Relaxed structures: Sr2CaAg6

The outermost plane of Ag on both faces of a (10-10) film of Sr2CaAg6 was replaced by Cu, Cd or Au. The film has 9 atoms in its cell. They relaxed, at the in-plane lattice that an earlier step gave it.

A (10-10) film of Sr2CaAg6, about 7 Å thick ({11-20} on the underlying hexagonal axes), relaxed in PBEsol (GPAW):
9
Lattice="8.1603 0 0 0 3.8322 0 0 0 17.7114" pbc="T T F"
Ag 2.743 1.916 6.549
Ag 5.417 1.916 6.549
Sr 0 0 6.646
Ca 4.08 0 8.856
Ag 1.373 1.916 8.856
Ag 6.787 1.916 8.856
Sr 0 0 11.066
Ag 2.743 1.916 11.163
Ag 5.417 1.916 11.163

A (10-10) film of Sr2CaAg6, about 7 Å thick ({11-20} on the underlying hexagonal axes), relaxed in GAM (VASP):
9
Lattice="8.1603 0 0 0 3.8322 0 0 0 17.7114" pbc="T T F"
Ag 2.699 1.916 6.215
Ag 5.461 1.916 6.215
Sr 0 0 6.456
Ca 4.08 0 8.856
Ag 1.45 1.916 8.856
Ag 6.71 1.916 8.856
Sr 0 0 11.255
Ag 2.699 1.916 11.496
Ag 5.461 1.916 11.496

A (10-10) film of Sr2CaAg6, about 7 Å thick ({11-20} on the underlying hexagonal axes), relaxed in r2SCAN (VASP):
9
Lattice="8.1603 0 0 0 3.8322 0 0 0 17.7114" pbc="T T F"
Ag 2.735 1.916 6.5
Ag 5.425 1.916 6.5
Sr 0 0 6.594
Ca 4.08 0 8.856
Ag 1.384 1.916 8.856
Ag 6.776 1.916 8.856
Sr 0 0 11.117
Ag 2.735 1.916 11.211
Ag 5.425 1.916 11.211

A (10-10) film of Sr2CaAg6, about 7 Å thick ({11-20} on the underlying hexagonal axes), relaxed in LDA (SIESTA):
9
Lattice="8.1603 0 0 0 3.8322 0 0 0 17.7114" pbc="T T F"
Ag 2.756 1.916 6.604
Ag 5.404 1.916 6.604
Sr 0 0 6.708
Ca 4.08 0 8.856
Ag 1.364 1.916 8.856
Ag 6.797 1.916 8.856
Sr 0 0 11.003
Ag 2.756 1.916 11.108
Ag 5.404 1.916 11.108

A (10-10) film of Sr2CaAg6, about 7 Å thick ({11-20} on the underlying hexagonal axes), with Cu for the outermost Ag, relaxed in PBEsol (GPAW):
9
Lattice="8.1603 0 0 0 3.8322 0 0 0 17.6141" pbc="T T F"
Sr 0 0 6.671
Cu 2.881 1.916 6.758
Cu 5.279 1.916 6.758
Ca 4.08 0 8.807
Ag 1.401 1.916 8.807
Ag 6.759 1.916 8.807
Sr 0 0 10.943
Cu 2.881 1.916 10.856
Cu 5.279 1.916 10.856

A (10-10) film of Sr2CaAg6, about 7 Å thick ({11-20} on the underlying hexagonal axes), with Cu for the outermost Ag, relaxed in GAM (VASP):
9
Lattice="8.1603 0 0 0 3.8322 0 0 0 17.6141" pbc="T T F"
Sr 0 0 6.423
Cu 2.823 1.916 6.462
Cu 5.337 1.916 6.462
Ca 4.08 0 8.807
Ag 1.457 1.916 8.807
Ag 6.703 1.916 8.807
Sr 0 0 11.191
Cu 2.823 1.916 11.152
Cu 5.337 1.916 11.152

A (10-10) film of Sr2CaAg6, about 7 Å thick ({11-20} on the underlying hexagonal axes), with Cu for the outermost Ag, relaxed in r2SCAN (VASP):
9
Lattice="8.1603 0 0 0 3.8322 0 0 0 17.6141" pbc="T T F"
Sr 0 0 6.619
Cu 2.882 1.916 6.729
Cu 5.278 1.916 6.729
Ca 4.08 0 8.807
Ag 1.414 1.916 8.807
Ag 6.747 1.916 8.807
Cu 2.882 1.916 10.886
Cu 5.278 1.916 10.886
Sr 0 0 10.995

A (10-10) film of Sr2CaAg6, about 7 Å thick ({11-20} on the underlying hexagonal axes), with Cu for the outermost Ag, relaxed in LDA (SIESTA):
9
Lattice="8.1603 0 0 0 3.8322 0 0 0 17.6141" pbc="T T F"
Sr 0 0 6.745
Cu 2.901 1.916 6.811
Cu 5.259 1.916 6.811
Ca 4.08 0 8.807
Ag 1.408 1.916 8.807
Ag 6.752 1.916 8.807
Cu 2.901 1.916 10.803
Cu 5.259 1.916 10.803
Sr 0 0 10.87

A (10-10) film of Sr2CaAg6, about 7 Å thick ({11-20} on the underlying hexagonal axes), with Cd for the outermost Ag, relaxed in PBEsol (GPAW):
9
Lattice="8.1603 0 0 0 3.8322 0 0 0 17.6141" pbc="T T F"
Cd 2.712 1.916 6.308
Cd 5.448 1.916 6.308
Sr 0 0 6.619
Ca 4.08 0 8.807
Ag 1.419 1.916 8.807
Ag 6.741 1.916 8.807
Sr 0 0 10.995
Cd 2.712 1.916 11.306
Cd 5.448 1.916 11.306

A (10-10) film of Sr2CaAg6, about 7 Å thick ({11-20} on the underlying hexagonal axes), with Cd for the outermost Ag, relaxed in GAM (VASP):
9
Lattice="8.1603 0 0 0 3.8322 0 0 0 17.6141" pbc="T T F"
Cd 2.663 1.916 5.76
Cd 5.497 1.916 5.76
Sr 0 0 6.559
Ca 4.08 0 8.807
Ag 1.531 1.916 8.807
Ag 6.63 1.916 8.807
Sr 0 0 11.055
Cd 2.663 1.916 11.854
Cd 5.497 1.916 11.854

A (10-10) film of Sr2CaAg6, about 7 Å thick ({11-20} on the underlying hexagonal axes), with Cd for the outermost Ag, relaxed in r2SCAN (VASP):
9
Lattice="8.1603 0 0 0 3.8322 0 0 0 17.6141" pbc="T T F"
Cd 2.705 1.916 6.244
Cd 5.456 1.916 6.244
Sr 0 0 6.573
Ca 4.08 0 8.807
Ag 1.431 1.916 8.807
Ag 6.73 1.916 8.807
Sr 0 0 11.041
Cd 2.705 1.916 11.371
Cd 5.456 1.916 11.371

A (10-10) film of Sr2CaAg6, about 7 Å thick ({11-20} on the underlying hexagonal axes), with Cd for the outermost Ag, relaxed in LDA (SIESTA):
9
Lattice="8.1603 0 0 0 3.8322 0 0 0 17.6141" pbc="T T F"
Cd 2.714 1.916 6.375
Cd 5.446 1.916 6.375
Sr 0 0 6.635
Ca 4.08 0 8.807
Ag 1.39 1.916 8.807
Ag 6.77 1.916 8.807
Sr 0 0 10.979
Cd 2.714 1.916 11.24
Cd 5.446 1.916 11.24

A (10-10) film of Sr2CaAg6, about 7 Å thick ({11-20} on the underlying hexagonal axes), with Au for the outermost Ag, relaxed in PBEsol (GPAW):
9
Lattice="8.1603 0 0 0 3.8322 0 0 0 17.6141" pbc="T T F"
Au 2.726 1.916 6.542
Au 5.434 1.916 6.542
Sr 0 0 6.562
Ca 4.08 0 8.807
Ag 1.327 1.916 8.807
Ag 6.833 1.916 8.807
Sr 0 0 11.052
Au 2.726 1.916 11.072
Au 5.434 1.916 11.072

A (10-10) film of Sr2CaAg6, about 7 Å thick ({11-20} on the underlying hexagonal axes), with Au for the outermost Ag, relaxed in GAM (VASP):
9
Lattice="8.1603 0 0 0 3.8322 0 0 0 17.6141" pbc="T T F"
Au 2.67 1.916 6.285
Au 5.49 1.916 6.285
Sr 0 0 6.36
Ca 4.08 0 8.807
Ag 1.399 1.916 8.807
Ag 6.761 1.916 8.807
Sr 0 0 11.254
Au 2.67 1.916 11.329
Au 5.49 1.916 11.329

A (10-10) film of Sr2CaAg6, about 7 Å thick ({11-20} on the underlying hexagonal axes), with Au for the outermost Ag, relaxed in r2SCAN (VASP):
9
Lattice="8.1603 0 0 0 3.8322 0 0 0 17.6141" pbc="T T F"
Sr 0 0 6.516
Au 2.723 1.916 6.512
Au 5.438 1.916 6.512
Ca 4.08 0 8.807
Ag 1.334 1.916 8.807
Ag 6.826 1.916 8.807
Sr 0 0 11.099
Au 2.723 1.916 11.102
Au 5.438 1.916 11.102

A (10-10) film of Sr2CaAg6, about 7 Å thick ({11-20} on the underlying hexagonal axes), with Au for the outermost Ag, relaxed in LDA (SIESTA):
9
Lattice="8.1603 0 0 0 3.8322 0 0 0 17.6141" pbc="T T F"
Sr 0 0 6.615
Au 2.738 1.916 6.596
Au 5.422 1.916 6.596
Ca 4.08 0 8.807
Ag 1.318 1.916 8.807
Ag 6.843 1.916 8.807
Sr 0 0 10.999
Au 2.738 1.916 11.018
Au 5.422 1.916 11.018
